Relaxed structures: TiSi2

Biaxial strain was applied to TiSi2 in the (100) plane. Positive strain is tensile. The atoms and the rest of the lattice relaxed, so that the only stress is the imposed one.

TiSi2 (Cmcm), relaxed in AM05 (VASP):
{"group": "Cmcm", "cell": {"a": 3.513, "b": 13.267, "c": 3.553}, "sites": [["Si", "4c", 0, 0.2496, 0.25], ["Si", "4c", 0, 0.4394, 0.75], ["Ti", "4c", 0, 0.102, 0.75]]}

TiSi2 (Cmcm), relaxed in OFR2 (VASP):
{"group": "Cmcm", "cell": {"a": 3.52, "b": 13.499, "c": 3.56}, "sites": [["Si", "4c", 0, 0.2498, 0.25], ["Si", "4c", 0, 0.4415, 0.75], ["Ti", "4c", 0, 0.1032, 0.75]]}

TiSi2 (Cmcm), relaxed in HISS (our DFT code):
{"group": "Cmcm", "cell": {"a": 3.5, "b": 13.355, "c": 3.539}, "sites": [["Si", "4c", 0, 0.2497, 0.25], ["Si", "4c", 0, 0.4406, 0.75], ["Ti", "4c", 0, 0.1028, 0.75]]}

TiSi2 (Cmcm), -2% biaxial strain in the (100) plane, relaxed in r2SCAN (our DFT code):
{"group": "Cmcm", "cell": {"a": 3.57, "b": 13.244, "c": 3.493}, "sites": [["Si", "4c", 0, 0.2504, 0.75], ["Si", "4c", 0, 0.4398, 0.25], ["Ti", "4c", 0, 0.102, 0.25]]}

TiSi2 (Cmcm), -2% biaxial strain in the (100) plane, relaxed in PBEsol (our DFT code):
{"group": "Cmcm", "cell": {"a": 3.563, "b": 13.082, "c": 3.485}, "sites": [["Si", "4c", 0, 0.2505, 0.75], ["Si", "4c", 0, 0.4382, 0.25], ["Ti", "4c", 0, 0.1013, 0.25]]}

TiSi2 (Cmcm), -2% biaxial strain in the (100) plane, relaxed in AM05 (VASP):
{"group": "Cmcm", "cell": {"a": 3.561, "b": 13.001, "c": 3.482}, "sites": [["Si", "4c", 0, 0.2505, 0.75], ["Si", "4c", 0, 0.4376, 0.25], ["Ti", "4c", 0, 0.1008, 0.25]]}

TiSi2 (Cmcm), -2% biaxial strain in the (100) plane, relaxed in OFR2 (VASP):
{"group": "Cmcm", "cell": {"a": 3.564, "b": 13.229, "c": 3.488}, "sites": [["Si", "4c", 0, 0.2504, 0.75], ["Si", "4c", 0, 0.4396, 0.25], ["Ti", "4c", 0, 0.1021, 0.25]]}

TiSi2 (Cmcm), -2% biaxial strain in the (100) plane, relaxed in HISS (our DFT code):
{"group": "Cmcm", "cell": {"a": 3.539, "b": 13.085, "c": 3.469}, "sites": [["Si", "4c", 0, 0.2503, 0.75], ["Si", "4c", 0, 0.4389, 0.25], ["Ti", "4c", 0, 0.1018, 0.25]]}

TiSi2 (Cmcm), -2% biaxial strain in the (100) plane, relaxed in HSE06 (our DFT code):
{"group": "Cmcm", "cell": {"a": 3.558, "b": 13.171, "c": 3.484}, "sites": [["Si", "4c", 0, 0.2503, 0.75], ["Si", "4c", 0, 0.4389, 0.25], ["Ti", "4c", 0, 0.102, 0.25]]}

TiSi2 (Cmcm), -1% biaxial strain in the (100) plane, relaxed in r2SCAN (our DFT code):
{"group": "Cmcm", "cell": {"a": 3.549, "b": 13.379, "c": 3.529}, "sites": [["Si", "4c", 0, 0.2501, 0.75], ["Si", "4c", 0, 0.4407, 0.25], ["Ti", "4c", 0, 0.1025, 0.25]]}

TiSi2 (Cmcm), -1% biaxial strain in the (100) plane, relaxed in PBEsol (our DFT code):
{"group": "Cmcm", "cell": {"a": 3.54, "b": 13.216, "c": 3.52}, "sites": [["Si", "4c", 0, 0.25, 0.75], ["Si", "4c", 0, 0.4391, 0.25], ["Ti", "4c", 0, 0.1018, 0.25]]}

TiSi2 (Cmcm), -1% biaxial strain in the (100) plane, relaxed in AM05 (VASP):
{"group": "Cmcm", "cell": {"a": 3.537, "b": 13.134, "c": 3.518}, "sites": [["Si", "4c", 0, 0.25, 0.75], ["Si", "4c", 0, 0.4385, 0.25], ["Ti", "4c", 0, 0.1014, 0.25]]}

TiSi2 (Cmcm), -1% biaxial strain in the (100) plane, relaxed in OFR2 (VASP):
{"group": "Cmcm", "cell": {"a": 3.542, "b": 13.364, "c": 3.524}, "sites": [["Si", "4c", 0, 0.2501, 0.75], ["Si", "4c", 0, 0.4405, 0.25], ["Ti", "4c", 0, 0.1027, 0.25]]}

TiSi2 (Cmcm), -1% biaxial strain in the (100) plane, relaxed in HISS (our DFT code):
{"group": "Cmcm", "cell": {"a": 3.519, "b": 13.219, "c": 3.504}, "sites": [["Si", "4c", 0, 0.2499, 0.75], ["Si", "4c", 0, 0.4397, 0.25], ["Ti", "4c", 0, 0.1023, 0.25]]}

TiSi2 (Cmcm), -1% biaxial strain in the (100) plane, relaxed in HSE06 (our DFT code):
{"group": "Cmcm", "cell": {"a": 3.538, "b": 13.305, "c": 3.519}, "sites": [["Si", "4c", 0, 0.25, 0.75], ["Si", "4c", 0, 0.4398, 0.25], ["Ti", "4c", 0, 0.1025, 0.25]]}

TiSi2 (Cmcm), +1% biaxial strain in the (100) plane, relaxed in r2SCAN (our DFT code):
{"group": "Cmcm", "cell": {"a": 3.508, "b": 13.649, "c": 3.6}, "sites": [["Si", "4c", 0, 0.2495, 0.25], ["Si", "4c", 0, 0.4425, 0.75], ["Ti", "4c", 0, 0.1037, 0.75]]}

TiSi2 (Cmcm), +1% biaxial strain in the (100) plane, relaxed in PBEsol (our DFT code):
{"group": "Cmcm", "cell": {"a": 3.494, "b": 13.482, "c": 3.591}, "sites": [["Si", "4c", 0, 0.2493, 0.25], ["Si", "4c", 0, 0.4408, 0.75], ["Ti", "4c", 0, 0.103, 0.75]]}

TiSi2 (Cmcm), +1% biaxial strain in the (100) plane, relaxed in AM05 (VASP):
{"group": "Cmcm", "cell": {"a": 3.49, "b": 13.399, "c": 3.589}, "sites": [["Si", "4c", 0, 0.2492, 0.25], ["Si", "4c", 0, 0.4403, 0.75], ["Ti", "4c", 0, 0.1026, 0.75]]}

TiSi2 (Cmcm), +1% biaxial strain in the (100) plane, relaxed in OFR2 (VASP):
{"group": "Cmcm", "cell": {"a": 3.5, "b": 13.634, "c": 3.595}, "sites": [["Si", "4c", 0, 0.2494, 0.25], ["Si", "4c", 0, 0.4423, 0.75], ["Ti", "4c", 0, 0.1038, 0.75]]}

TiSi2 (Cmcm), +1% biaxial strain in the (100) plane, relaxed in HISS (our DFT code):
{"group": "Cmcm", "cell": {"a": 3.481, "b": 13.486, "c": 3.575}, "sites": [["Si", "4c", 0, 0.2494, 0.25], ["Si", "4c", 0, 0.4414, 0.75], ["Ti", "4c", 0, 0.1033, 0.75]]}

TiSi2 (Cmcm), +1% biaxial strain in the (100) plane, relaxed in HSE06 (our DFT code):
{"group": "Cmcm", "cell": {"a": 3.499, "b": 13.574, "c": 3.59}, "sites": [["Si", "4c", 0, 0.2495, 0.25], ["Si", "4c", 0, 0.4414, 0.75], ["Ti", "4c", 0, 0.1036, 0.75]]}

TiSi2 (Cmcm), +2% biaxial strain in the (100) plane, relaxed in r2SCAN (our DFT code):
{"group": "Cmcm", "cell": {"a": 3.489, "b": 13.784, "c": 3.636}, "sites": [["Si", "4c", 0, 0.2493, 0.25], ["Si", "4c", 0, 0.4434, 0.75], ["Ti", "4c", 0, 0.1043, 0.75]]}

TiSi2 (Cmcm), +2% biaxial strain in the (100) plane, relaxed in PBEsol (our DFT code):
{"group": "Cmcm", "cell": {"a": 3.473, "b": 13.616, "c": 3.627}, "sites": [["Si", "4c", 0, 0.249, 0.25], ["Si", "4c", 0, 0.4416, 0.75], ["Ti", "4c", 0, 0.1036, 0.75]]}

TiSi2 (Cmcm), +2% biaxial strain in the (100) plane, relaxed in AM05 (VASP):
{"group": "Cmcm", "cell": {"a": 3.468, "b": 13.532, "c": 3.624}, "sites": [["Si", "4c", 0, 0.2489, 0.25], ["Si", "4c", 0, 0.4411, 0.75], ["Ti", "4c", 0, 0.1031, 0.75]]}

TiSi2 (Cmcm), +2% biaxial strain in the (100) plane, relaxed in OFR2 (VASP):
{"group": "Cmcm", "cell": {"a": 3.48, "b": 13.769, "c": 3.631}, "sites": [["Si", "4c", 0, 0.2492, 0.25], ["Si", "4c", 0, 0.4431, 0.75], ["Ti", "4c", 0, 0.1044, 0.75]]}

TiSi2 (Cmcm), +2% biaxial strain in the (100) plane, relaxed in HISS (our DFT code):
{"group": "Cmcm", "cell": {"a": 3.464, "b": 13.619, "c": 3.61}, "sites": [["Si", "4c", 0, 0.2493, 0.25], ["Si", "4c", 0, 0.4422, 0.75], ["Ti", "4c", 0, 0.1039, 0.75]]}

TiSi2 (Cmcm), +2% biaxial strain in the (100) plane, relaxed in HSE06 (our DFT code):
{"group": "Cmcm", "cell": {"a": 3.48, "b": 13.708, "c": 3.626}, "sites": [["Si", "4c", 0, 0.2493, 0.25], ["Si", "4c", 0, 0.4422, 0.75], ["Ti", "4c", 0, 0.1041, 0.75]]}

TiSi2 (Cmcm), +2% biaxial strain in the (100) plane, relaxed in LDA (CP2K):
{"group": "Cmcm", "cell": {"a": 3.445, "b": 13.596, "c": 3.594}, "sites": [["Si", "4c", 0, 0.2491, 0.25], ["Si", "4c", 0, 0.4423, 0.75], ["Ti", "4c", 0, 0.104, 0.75]]}

TiSi2 (Cmcm), +2% biaxial strain in the (100) plane, other dimensions held, relaxed in r2SCAN (our DFT code):
{"group": "Cmcm", "cell": {"a": 3.528, "b": 13.784, "c": 3.636}, "sites": [["Si", "4c", 0, 0.2495, 0.25], ["Si", "4c", 0, 0.4432, 0.75], ["Ti", "4c", 0, 0.1042, 0.75]]}

TiSi2 (Cmcm), +2% biaxial strain in the (100) plane, other dimensions held, relaxed in PBEsol (our DFT code):
{"group": "Cmcm", "cell": {"a": 3.516, "b": 13.616, "c": 3.627}, "sites": [["Si", "4c", 0, 0.2493, 0.25], ["Si", "4c", 0, 0.4414, 0.75], ["Ti", "4c", 0, 0.1034, 0.75]]}

TiSi2 (Cmcm), +2% biaxial strain in the (100) plane, other dimensions held, relaxed in AM05 (VASP):
{"group": "Cmcm", "cell": {"a": 3.513, "b": 13.532, "c": 3.624}, "sites": [["Si", "4c", 0, 0.2492, 0.25], ["Si", "4c", 0, 0.4409, 0.75], ["Ti", "4c", 0, 0.103, 0.75]]}

TiSi2 (Cmcm), +2% biaxial strain in the (100) plane, other dimensions held, relaxed in OFR2 (VASP):
{"group": "Cmcm", "cell": {"a": 3.52, "b": 13.769, "c": 3.631}, "sites": [["Si", "4c", 0, 0.2494, 0.25], ["Si", "4c", 0, 0.4429, 0.75], ["Ti", "4c", 0, 0.1043, 0.75]]}

TiSi2 (Cmcm), +2% biaxial strain in the (100) plane, other dimensions held, relaxed in HISS (our DFT code):
{"group": "Cmcm", "cell": {"a": 3.499, "b": 13.619, "c": 3.61}, "sites": [["Si", "4c", 0, 0.2495, 0.25], ["Si", "4c", 0, 0.442, 0.75], ["Ti", "4c", 0, 0.1038, 0.75]]}

TiSi2 (Cmcm), +2% biaxial strain in the (100) plane, other dimensions held, relaxed in HSE06 (our DFT code):
{"group": "Cmcm", "cell": {"a": 3.518, "b": 13.708, "c": 3.626}, "sites": [["Si", "4c", 0, 0.2495, 0.25], ["Si", "4c", 0, 0.442, 0.75], ["Ti", "4c", 0, 0.104, 0.75]]}
